Relaxed structures: NaTaF6

Shear strain was applied to NaTaF6 between [001] and [110]. The strain is the decrease of the right angle between them, in hundredths of a radian. Only the atoms relaxed in the strained cells.

NaTaF6 (P42/mcm), relaxed in HSE06:
{"group": "P4_2/mcm", "cell": {"a": 4.957, "c": 9.369}, "sites": [["F", "4i", 0.2288, 0.2288, 0], ["F", "8o", 0.3048, 0.3048, 0.3583], ["Na", "2b", 0, 0, 0.25], ["Ta", "2c", 0.5, 0.5, 0]]}

NaTaF6 (P42/mcm), +2.25% shear strain between [001] and [110], relaxed in HSE06:
{"group": "C2/m", "cell": {"a": 7.011, "b": 7.011, "c": 9.372, "beta": 91.29}, "sites": [["F", "4h", 0, 0.2288, 0.5], ["F", "4i", 0.1925, 0.5, 0.3597], ["F", "4i", 0.1978, 0.5, 0.643], ["F", "4i", 0.2288, 0, 0.9908], ["F", "8j", 0.0034, 0.3049, 0.8584], ["Na", "4i", 0.0077, 0, 0.7498], ["Ta", "2b", 0, 0.5, 0], ["Ta", "2d", 0, 0.5, 0.5]]}

NaTaF6 (P42/mcm), +2.25% shear strain between [001] and [110], relaxed in PBEsol:
{"group": "C2/m", "cell": {"a": 6.979, "b": 6.978, "c": 9.296, "beta": 91.29}, "sites": [["F", "4h", 0, 0.2266, 0.5], ["F", "4i", 0.194, 0.5, 0.3584], ["F", "4i", 0.1986, 0.5, 0.6448], ["F", "4i", 0.2266, 0, 0.9919], ["F", "8j", 0.0025, 0.3038, 0.8568], ["Na", "4i", 0.0071, 0, 0.7498], ["Ta", "2b", 0, 0.5, 0], ["Ta", "2d", 0, 0.5, 0.5]]}

NaTaF6 (P42/mcm), +2.25% shear strain between [001] and [110], relaxed in r2SCAN:
{"group": "C2/m", "cell": {"a": 6.918, "b": 6.918, "c": 9.143, "beta": 91.29}, "sites": [["F", "4h", 0, 0.2242, 0.5], ["F", "4i", 0.1962, 0.5, 0.3568], ["F", "4i", 0.2, 0.5, 0.6472], ["F", "4i", 0.2242, 0, 0.9932], ["F", "8j", 0.0012, 0.3019, 0.8548], ["Na", "4i", 0.0064, 0, 0.7497], ["Ta", "2b", 0, 0.5, 0], ["Ta", "2d", 0, 0.5, 0.5]]}

NaTaF6 (P42/mcm), +4.5% shear strain between [001] and [110], relaxed in HSE06:
{"group": "C2/m", "cell": {"a": 7.013, "b": 7.011, "c": 9.374, "beta": 92.58}, "sites": [["F", "4h", 0, 0.2287, 0.5], ["F", "4i", 0.1903, 0.5, 0.3613], ["F", "4i", 0.2001, 0.5, 0.6447], ["F", "4i", 0.2288, 0, 0.9832], ["F", "8j", 0.0056, 0.3051, 0.8585], ["Na", "4i", 0.0141, 0, 0.749], ["Ta", "2b", 0, 0.5, 0], ["Ta", "2d", 0, 0.5, 0.5]]}

NaTaF6 (P42/mcm), +4.5% shear strain between [001] and [110], relaxed in PBEsol:
{"group": "C2/m", "cell": {"a": 6.98, "b": 6.978, "c": 9.298, "beta": 92.58}, "sites": [["F", "4h", 0, 0.2266, 0.5], ["F", "4i", 0.1919, 0.5, 0.3601], ["F", "4i", 0.2008, 0.5, 0.6466], ["F", "4i", 0.2265, 0, 0.9846], ["F", "8j", 0.0044, 0.3039, 0.8569], ["Na", "4i", 0.0135, 0, 0.749], ["Ta", "2b", 0, 0.5, 0], ["Ta", "2d", 0, 0.5, 0.5]]}

NaTaF6 (P42/mcm), +4.5% shear strain between [001] and [110], relaxed in r2SCAN:
{"group": "C2/m", "cell": {"a": 6.92, "b": 6.918, "c": 9.145, "beta": 92.58}, "sites": [["F", "4h", 0, 0.2242, 0.5], ["F", "4i", 0.1947, 0.5, 0.359], ["F", "4i", 0.2017, 0.5, 0.6494], ["F", "4i", 0.2241, 0, 0.9875], ["F", "8j", 0.0016, 0.302, 0.8548], ["Na", "4i", 0.0122, 0, 0.749], ["Ta", "2b", 0, 0.5, 0], ["Ta", "2d", 0, 0.5, 0.5]]}

NaTaF6 (P42/mcm), +6.75% shear strain between [001] and [110], relaxed in HSE06:
{"group": "C2/m", "cell": {"a": 7.015, "b": 7.011, "c": 9.377, "beta": 93.87}, "sites": [["F", "4h", 0, 0.2287, 0.5], ["F", "4i", 0.1887, 0.5, 0.3633], ["F", "4i", 0.202, 0.5, 0.6467], ["F", "4i", 0.2286, 0, 0.9773], ["F", "8j", 0.0062, 0.3053, 0.8586], ["Na", "4i", 0.0192, 0, 0.7478], ["Ta", "2b", 0, 0.5, 0], ["Ta", "2d", 0, 0.5, 0.5]]}

NaTaF6 (P42/mcm), +6.75% shear strain between [001] and [110], relaxed in PBEsol:
{"group": "C2/m", "cell": {"a": 6.982, "b": 6.978, "c": 9.301, "beta": 93.87}, "sites": [["F", "4h", 0, 0.2265, 0.5], ["F", "4i", 0.1906, 0.5, 0.3624], ["F", "4i", 0.2025, 0.5, 0.6489], ["F", "4i", 0.2263, 0, 0.9794], ["F", "8j", 0.0044, 0.304, 0.8569], ["Na", "4i", 0.0184, 0, 0.7478], ["Ta", "2b", 0, 0.5, 0], ["Ta", "2d", 0, 0.5, 0.5]]}

NaTaF6 (P42/mcm), +6.75% shear strain between [001] and [110], relaxed in r2SCAN:
{"group": "C2/m", "cell": {"a": 6.922, "b": 6.918, "c": 9.148, "beta": 93.87}, "sites": [["F", "4h", 0, 0.2241, 0.5], ["F", "4i", 0.1935, 0.5, 0.3615], ["F", "4i", 0.2032, 0.5, 0.6518], ["F", "4i", 0.224, 0, 0.9825], ["F", "8j", 0.0013, 0.3021, 0.8548], ["Na", "4i", 0.0173, 0, 0.7477], ["Ta", "2b", 0, 0.5, 0], ["Ta", "2d", 0, 0.5, 0.5]]}
